Relaxed structures: WMoTe4

In WMoTe4, one Te atom in 16 (next to 3 W) was replaced by As, Sb or I. All runs used one cell of 24 atoms, in which the atoms and the lattice relaxed.

As substituting for Te (next to 3 W) in WMoTe4 (P-6m2), 1 in 16, relaxed in rVV10:
{"group": "P3m1", "cell": {"a": 7.19, "c": 14.01}, "sites": [["As", "1a", 0, 0, 0.3801], ["Mo", "1a", 0, 0, 0.0023], ["Mo", "3d", 0.5003, 0.0006, 0.0036], ["Te", "1a", 0, 0, 0.6314], ["Te", "1b", "1/3", "2/3", 0.1327], ["Te", "1b", "1/3", "2/3", 0.8731], ["Te", "3d", 0.331, 0.1655, 0.1333], ["Te", "3d", 0.3343, 0.1672, 0.8726], ["Te", "3d", 0.5001, 0.0002, 0.6246], ["Te", "3d", 0.501, 0.0021, 0.3665], ["W", "1b", "1/3", "2/3", 0.4947], ["W", "3d", 0.3215, 0.1608, 0.4946]]}

Sb substituting for Te (next to 3 W) in WMoTe4 (P-6m2), 1 in 16, relaxed in rVV10:
{"group": "P3m1", "cell": {"a": 7.222, "c": 13.998}, "sites": [["Mo", "1a", 0, 0, 0.0025], ["Mo", "3d", 0.5002, 0.0004, 0.0032], ["Sb", "1a", 0, 0, 0.3654], ["Te", "1a", 0, 0, 0.6272], ["Te", "1b", "1/3", "2/3", 0.1322], ["Te", "1b", "1/3", "2/3", 0.873], ["Te", "3d", 0.001, 0.5005, 0.6276], ["Te", "3d", 0.3318, 0.1659, 0.1325], ["Te", "3d", 0.3337, 0.1669, 0.8726], ["Te", "3d", 0.5004, 0.0008, 0.3681], ["W", "1b", "1/3", "2/3", 0.4966], ["W", "3d", 0.3326, 0.1663, 0.497]]}
